Relaxed structures: HfZrO4

In HfZrO4, every Hf atom was replaced by Ti or Ge. Each began in the structure of HfZrO4, and the atoms and the lattice relaxed within its symmetry.

HfZrO4 (Cmmm), relaxed in PW91 (SIESTA):
{"group": "Cmmm", "cell": {"a": 6.889, "b": 6.906, "c": 3.255}, "sites": [["Hf", "2a", 0, 0, 0], ["O", "4g", 0.1955, 0.5, 0], ["O", "4j", 0, 0.1931, 0.5], ["Zr", "2c", 0, 0.5, 0.5]]}

TiZrO4 (Cmmm), unstable to distortion according to a learned potential, relaxed in PBEsol (VASP):
{"group": "Cmmm", "cell": {"a": 6.641, "b": 6.707, "c": 3.108}, "sites": [["O", "4g", 0.2059, 0.5, 0], ["O", "4j", 0, 0.186, 0.5], ["Ti", "2a", 0, 0, 0], ["Zr", "2c", 0, 0.5, 0.5]]}

TiZrO4 (Cmmm), unstable to distortion according to a learned potential, relaxed in LDA (GPAW):
{"group": "Cmmm", "cell": {"a": 6.572, "b": 6.638, "c": 3.08}, "sites": [["O", "4g", 0.2052, 0.5, 0], ["O", "4j", 0, 0.1868, 0.5], ["Ti", "2a", 0, 0, 0], ["Zr", "2c", 0, 0.5, 0.5]]}

TiZrO4 (Cmmm), unstable to distortion according to a learned potential, relaxed in r2SCAN (VASP):
{"group": "Cmmm", "cell": {"a": 6.654, "b": 6.729, "c": 3.124}, "sites": [["O", "4g", 0.2058, 0.5, 0], ["O", "4j", 0, 0.1859, 0.5], ["Ti", "2a", 0, 0, 0], ["Zr", "2c", 0, 0.5, 0.5]]}

TiZrO4 (Cmmm), unstable to distortion according to a learned potential, relaxed in PW91 (SIESTA):
{"group": "Cmmm", "cell": {"a": 6.697, "b": 6.768, "c": 3.139}, "sites": [["O", "4g", 0.2052, 0.5, 0], ["O", "4j", 0, 0.1858, 0.5], ["Ti", "2a", 0, 0, 0], ["Zr", "2c", 0, 0.5, 0.5]]}

GeZrO4 (Cmmm), relaxed in PW91 (SIESTA):
{"group": "Cmmm", "cell": {"a": 6.615, "b": 6.771, "c": 3.111}, "sites": [["Ge", "2a", 0, 0, 0], ["O", "4g", 0.2075, 0.5, 0], ["O", "4j", 0, 0.1848, 0.5], ["Zr", "2c", 0, 0.5, 0.5]]}

TiZrO4 (Cmmm), held on the lattice of HfZrO4, relaxed in LDA (GPAW):
{"group": "Cmmm", "cell": {"a": 6.768, "b": 6.785, "c": 3.197}, "sites": [["O", "4g", 0.2021, 0.5, 0], ["O", "4j", 0, 0.1845, 0.5], ["Ti", "2a", 0, 0, 0], ["Zr", "2c", 0, 0.5, 0.5]]}

TiZrO4 (Cmmm), held on the lattice of HfZrO4, relaxed in r2SCAN (VASP):
{"group": "Cmmm", "cell": {"a": 6.842, "b": 6.858, "c": 3.233}, "sites": [["O", "4g", 0.2029, 0.5, 0], ["O", "4j", 0, 0.184, 0.5], ["Ti", "2a", 0, 0, 0], ["Zr", "2c", 0, 0.5, 0.5]]}

TiZrO4 (Cmmm), held on the lattice of HfZrO4, relaxed in PW91 (SIESTA):
{"group": "Cmmm", "cell": {"a": 6.889, "b": 6.906, "c": 3.255}, "sites": [["O", "4g", 0.2019, 0.5, 0], ["O", "4j", 0, 0.1835, 0.5], ["Ti", "2a", 0, 0, 0], ["Zr", "2c", 0, 0.5, 0.5]]}
